Tetragonal Pb2SbNbO6 from first principles

Pb2SbNbO6 was built from Pb2BiNbO6 (Pmmm; itself made from PbTiO3 by substitution) by replacing Bi by Sb.

How was it computed?
We optimised the atoms and lattice with plane-wave PBEsol in VASP, keeping the symmetry. For comparison we relaxed it with the machine-learned potential MACE-MPA-0.

Computing times, on virtual CPUs of a shared server
Method | k-points | One run
PBEsol (VASP) | 7×7×4 | 2.1 min on 1 CPU
MACE-MPA-0 | n/a | under 1 s on 1 CPU
One run is the wall time to compute the 10-atom cell from scratch, at fixed geometry with those k-points, plus any analysis of its bands, orbitals and charges, which differs between methods.

A machine-learned potential finds that this structure, once disturbed, distorts and gains at least 141 meV per atom. The density of states is a broadened average over interpolated bands, and can be 20% or more from the value at the Fermi level itself.

Where are the atoms?
{"space_group": "P4/mmm (No. 123)", "abc_angstrom": [4.113, 4.113, 8.272], "angles": [90, 90, 90], "sites": [["O", "2h", 0.5, 0.5, 0.2374], ["O", "2f", 0, 0.5, 0], ["O", "2e", 0, 0.5, 0.5], ["Nb", "1c", 0.5, 0.5, 0], ["Pb", "2g", 0, 0, 0.2497], ["Sb", "1d", 0.5, 0.5, 0.5]]}

What does the calculation predict?
Method | Formation energy (eV/atom) | Volume per atom (Å³) | Density of states at E_F (states/eV per atom)
PBEsol | −1.647 | 13.99 | 0.22
MACE-MPA-0 | −1.680 | 14.82 | n/a

It has no band gap in PBEsol, and the states at the Fermi level are mainly Nb d, Pb p and O p.

What is known of its stability?
At 0 K, MACE-MPA-0 finds it unstable, with imaginary vibration at the zone centre (down to 181i cm⁻¹).